Relaxed structures: ScGaN2

One point defect at a time was put into ScGaN2: Ga vacancy; Sc vacancy; Ga-on-Sc antisite. The perfect cell has 28 atoms. Its lattice was held, and the atoms relaxed.

ScGaN2 (R-3m), relaxed in BEEF-vdW (VASP):
{"group": "R-3m", "cell": {"a": 3.144, "c": 14.964}, "sites": [["Ga", "3b", 0, 0, 0.5], ["N", "6c", 0, 0, 0.2471], ["Sc", "3a", 0, 0, 0]]}

A neutral Ga vacancy in ScGaN2 (R-3m), 28-atom cell, spin-polarized, relaxed in r2SCAN (VASP):
{"group": "R-3", "cell": {"a": 8.251, "c": 14.87}, "sites": [["Ga", "18f", 0.0478, 0.2415, 0.6679], ["N", "6c", 0, 0, 0.251], ["N", "18f", 0.0463, 0.2365, 0.4126], ["N", "18f", 0.0539, 0.2574, 0.9172], ["Sc", "3b", 0, 0, 0.5], ["Sc", "18f", 0.0515, 0.2339, 0.159]]}

A neutral Ga vacancy in ScGaN2 (R-3m), 28-atom cell, spin-polarized, relaxed in BEEF-vdW (VASP):
{"group": "R-3", "cell": {"a": 8.318, "c": 14.964}, "sites": [["Ga", "18f", 0.0486, 0.8057, 0.1679], ["N", "6c", 0, 0, 0.2501], ["N", "18f", 0.0464, 0.8101, 0.9132], ["N", "18f", 0.0535, 0.7958, 0.4163], ["Sc", "3a", 0, 0, 0], ["Sc", "18f", 0.0506, 0.8172, 0.6586]]}

A neutral Sc vacancy in ScGaN2 (R-3m), 28-atom cell, spin-polarized, relaxed in r2SCAN (VASP):
{"group": "R-3", "cell": {"a": 8.251, "c": 14.87}, "sites": [["Ga", "3b", 0, 0, 0.5], ["Ga", "18f", 0.0496, 0.2307, 0.162], ["N", "6c", 0, 0, 0.2475], ["N", "18f", 0.0441, 0.2354, 0.4189], ["N", "18f", 0.0504, 0.2471, 0.9073], ["Sc", "18f", 0.051, 0.2442, 0.6668]]}

A neutral Sc vacancy in ScGaN2 (R-3m), 28-atom cell, spin-polarized, relaxed in PBEsol (VASP) (doubtful):
{"group": "R-3", "cell": {"a": 8.225, "c": 14.773}, "sites": [["Ga", "3b", 0, 0, 0.5], ["Ga", "18f", 0.0478, 0.2305, 0.1616], ["N", "6c", 0, 0, 0.2474], ["N", "18f", 0.0442, 0.2351, 0.4182], ["N", "18f", 0.0497, 0.2484, 0.9081], ["Sc", "18f", 0.0518, 0.2453, 0.6669]]}

A neutral Sc vacancy in ScGaN2 (R-3m), 28-atom cell, spin-polarized, relaxed in BEEF-vdW (VASP) (doubtful):
{"group": "R-3", "cell": {"a": 8.318, "c": 14.964}, "sites": [["Ga", "3b", 0, 0, 0.5], ["Ga", "18f", 0.0484, 0.8182, 0.1613], ["N", "6c", 0, 0, 0.2479], ["N", "18f", 0.0435, 0.8088, 0.4177], ["N", "18f", 0.05, 0.8016, 0.9079], ["Sc", "18f", 0.0509, 0.8067, 0.6669]]}

A neutral Ga-on-Sc antisite in ScGaN2 (R-3m), 28-atom cell, relaxed in r2SCAN (VASP):
{"group": "R-3", "cell": {"a": 8.251, "c": 14.87}, "sites": [["Ga", "3a", 0, 0, 0], ["Ga", "3b", 0, 0, 0.5], ["Ga", "18f", 0.0506, 0.235, 0.1652], ["N", "6c", 0, 0, 0.2482], ["N", "18f", 0.0471, 0.2301, 0.9134], ["N", "18f", 0.0483, 0.239, 0.4204], ["Sc", "18f", 0.0497, 0.241, 0.6665]]}

A neutral Ga-on-Sc antisite in ScGaN2 (R-3m), 28-atom cell, relaxed in PBEsol (VASP):
{"group": "R-3", "cell": {"a": 8.225, "c": 14.773}, "sites": [["Ga", "3a", 0, 0, 0], ["Ga", "3b", 0, 0, 0.5], ["Ga", "18f", 0.0506, 0.2352, 0.1654], ["N", "6c", 0, 0, 0.249], ["N", "18f", 0.0471, 0.2305, 0.9134], ["N", "18f", 0.0483, 0.2389, 0.4199], ["Sc", "18f", 0.0496, 0.2407, 0.6664]]}

A neutral Ga-on-Sc antisite in ScGaN2 (R-3m), 28-atom cell, relaxed in BEEF-vdW (VASP):
{"group": "R-3", "cell": {"a": 8.318, "c": 14.964}, "sites": [["Ga", "3a", 0, 0, 0], ["Ga", "3b", 0, 0, 0.5], ["Ga", "18f", 0.0509, 0.816, 0.165], ["N", "6c", 0, 0, 0.2492], ["N", "18f", 0.0471, 0.8164, 0.9137], ["N", "18f", 0.0482, 0.8094, 0.4195], ["Sc", "18f", 0.0494, 0.8088, 0.6665]]}
